Relaxed structures: CdZn5O6

Biaxial strain was applied to CdZn5O6 in the (100) plane. Positive strain is tensile. Indices refer to the conventional cell of the ordered crystal (Cm). On the hexagonal axes of the simpler crystal in which Zn and Cd aren't told apart, (100) is of the type {10-10}. The atoms and the rest of the lattice relaxed, so that the only stress is the imposed one.

CdZn5O6 (Cm), relaxed in PBE (GPAW):
{"group": "Cm", "cell": {"a": 17.452, "b": 3.323, "c": 5.377, "beta": 90.29}, "sites": [["Cd", "2a", 0.3865, 0.5, 0.4986], ["O", "2a", 0.0574, 0.5, 0.1254], ["O", "2a", 0.1114, 0, 0.6269], ["O", "2a", 0.2214, 0, 0.1241], ["O", "2a", 0.2675, 0.5, 0.6271], ["O", "2a", 0.3877, 0.5, 0.0845], ["O", "2a", 0.4558, 0, 0.6323], ["Zn", "2a", 0.0604, 0.5, 0.5007], ["Zn", "2a", 0.1112, 0, 0.0009], ["Zn", "2a", 0.2178, 0, 0.4986], ["Zn", "2a", 0.2747, 0.5, 0.9998], ["Zn", "2a", 0.4481, 0, 0.9993]]}

CdZn5O6 (Cm), +0.8% biaxial strain in the (100) plane, relaxed in PBE (GPAW):
{"group": "Cm", "cell": {"a": 17.3, "b": 3.35, "c": 5.42, "beta": 90.29}, "sites": [["Cd", "2a", 0.113, 0, 0.5036], ["O", "2a", 0.0449, 0.5, 0.3666], ["O", "2a", 0.1117, 0, 0.9146], ["O", "2a", 0.2331, 0, 0.3721], ["O", "2a", 0.278, 0.5, 0.8748], ["O", "2a", 0.3892, 0.5, 0.372], ["O", "2a", 0.4421, 0, 0.8734], ["Zn", "2a", 0.0521, 0.5, 0.0021], ["Zn", "2a", 0.2256, 0, 0.0014], ["Zn", "2a", 0.2819, 0.5, 0.502], ["Zn", "2a", 0.389, 0.5, 0.9997], ["Zn", "2a", 0.4394, 0, 0.4997]]}

CdZn5O6 (Cm), +1.6% biaxial strain in the (100) plane, relaxed in PBE (GPAW):
{"group": "Cm", "cell": {"a": 17.15, "b": 3.376, "c": 5.463, "beta": 90.29}, "sites": [["Cd", "2a", 0.1126, 0, 0.5057], ["O", "2a", 0.0456, 0.5, 0.3657], ["O", "2a", 0.1112, 0, 0.9139], ["O", "2a", 0.2336, 0, 0.3713], ["O", "2a", 0.2774, 0.5, 0.8737], ["O", "2a", 0.3898, 0.5, 0.371], ["O", "2a", 0.4416, 0, 0.8722], ["Zn", "2a", 0.0524, 0.5, 0.0033], ["Zn", "2a", 0.2259, 0, 0.0025], ["Zn", "2a", 0.2816, 0.5, 0.5025], ["Zn", "2a", 0.3893, 0.5, 0.0001], ["Zn", "2a", 0.4391, 0, 0.4999]]}

CdZn5O6 (Cm), +2.4% biaxial strain in the (100) plane, relaxed in PBE (GPAW):
{"group": "Cm", "cell": {"a": 17.003, "b": 3.403, "c": 5.506, "beta": 90.29}, "sites": [["Cd", "2a", 0.1121, 0, 0.5077], ["O", "2a", 0.0463, 0.5, 0.365], ["O", "2a", 0.1106, 0, 0.9132], ["O", "2a", 0.2341, 0, 0.3706], ["O", "2a", 0.2768, 0.5, 0.8728], ["O", "2a", 0.3904, 0.5, 0.37], ["O", "2a", 0.4411, 0, 0.8711], ["Zn", "2a", 0.0527, 0.5, 0.0046], ["Zn", "2a", 0.2261, 0, 0.0035], ["Zn", "2a", 0.2813, 0.5, 0.5029], ["Zn", "2a", 0.3895, 0.5, 0.0004], ["Zn", "2a", 0.4389, 0, 0.5001]]}

CdZn5O6 (Cm), +2.4% biaxial strain in the (100) plane, other dimensions held, relaxed in PBE (GPAW):
{"group": "Cm", "cell": {"a": 17.452, "b": 3.403, "c": 5.506, "beta": 90.3}, "sites": [["Cd", "2a", 0.1125, 0, 0.504], ["O", "2a", 0.0453, 0.5, 0.3664], ["O", "2a", 0.1114, 0, 0.9133], ["O", "2a", 0.233, 0, 0.3722], ["O", "2a", 0.2778, 0.5, 0.8745], ["O", "2a", 0.3894, 0.5, 0.3722], ["O", "2a", 0.4421, 0, 0.8731], ["Zn", "2a", 0.0523, 0.5, 0.0036], ["Zn", "2a", 0.2256, 0, 0.0022], ["Zn", "2a", 0.2818, 0.5, 0.5015], ["Zn", "2a", 0.3891, 0.5, 0.9996], ["Zn", "2a", 0.4396, 0, 0.4992]]}
